Relaxed structures: MoHfP2

In MoHfP2, every Hf atom was replaced by Fe or Re. Each began in the structure of MoHfP2, and the atoms and the lattice relaxed within its symmetry.

MoReP2 (P-3m1), unstable to distortion according to a learned potential, relaxed in PBE (VASP):
{"group": "P-3m1", "cell": {"a": 3.248, "c": 6.32}, "sites": [["Mo", "1b", 0, 0, 0.5], ["P", "2d", "1/3", "2/3", 0.2475], ["Re", "1a", 0, 0, 0]]}

MoReP2 (P-3m1), held on the lattice of MoHfP2, relaxed in PBE (VASP):
{"group": "P-3m1", "cell": {"a": 3.316, "c": 6.758}, "sites": [["Mo", "1b", 0, 0, 0.5], ["P", "2d", "1/3", "2/3", 0.2457], ["Re", "1a", 0, 0, 0]]}
